Crystal record: InB5N5P (Amm2)

InB5N5P was derived from AlB5N5P (Amm2; itself made from BN by substitution) by replacing Al by In.

How was it computed?
The geometry is from PBE+D3(BJ) (VASP, 520 eV cutoff) under symmetry constraints.

Computing times, on virtual CPUs of a shared server
Method | k-points | One run
PBE+D3(BJ) (VASP) | 11×11×5 | 4.9 min on 2 CPUs
One run is the wall time to compute the 12-atom cell from scratch, at fixed geometry with those k-points, plus any analysis of its bands, orbitals and charges, which differs between methods.

A machine-learned potential finds that this structure, once disturbed, distorts and gains at least 327 meV per atom. The density of states is a broadened average over interpolated bands, and can be 20% or more from the value at the Fermi level itself. The formation energy's elemental references include orthorhombic P.

What does the calculation predict?
Formation energy (eV/atom): PBE+D3(BJ) gives −0.410
Volume per atom (Å³): PBE+D3(BJ) gives 10.97
Density of states within 0.4 eV of E_F (states/eV per atom): PBE+D3(BJ) gives 0.09

It has no band gap in PBE+D3(BJ), and the states at the Fermi level are mainly N p and B p.

Where are the atoms?
Orthorhombic, Amm2 (No. 38), with a = 6.460 Å, b = 2.714 Å, c = 15.012 Å
B 2b (1/2, 0, 0.0174), 2a (0, 0, 0.0177), 2b (1/2, 0, 0.6572), 2a (0, 0, 0.6629), 2a (0, 0, 0.3080)
N 2a (0, 0, 0.5629), 2b (1/2, 0, 0.1116), 2a (0, 0, 0.2099), 2b (1/2, 0, 0.7486), 2b (1/2, 0, 0.4751)
In 2b (1/2, 0, 0.3426)
P 2a (0, 0, 0.8861)